Relaxed structures: TiZn3

In TiZn3, every Ti atom was replaced by Mn, Nb or Mo. Each began in the structure of TiZn3, and the atoms and the lattice relaxed within its symmetry.

NbZn3 (Pm-3m), relaxed in PBE:
{"group": "Pm-3m", "cell": {"a": 3.937}, "sites": [["Nb", "1a", 0, 0, 0], ["Zn", "3c", 0, 0.5, 0.5]]}

MoZn3 (Pm-3m), held on the lattice of TiZn3, relaxed in PBE:
{"group": "Pm-3m", "cell": {"a": 3.922}, "sites": [["Mo", "1a", 0, 0, 0], ["Zn", "3c", 0, 0.5, 0.5]]}
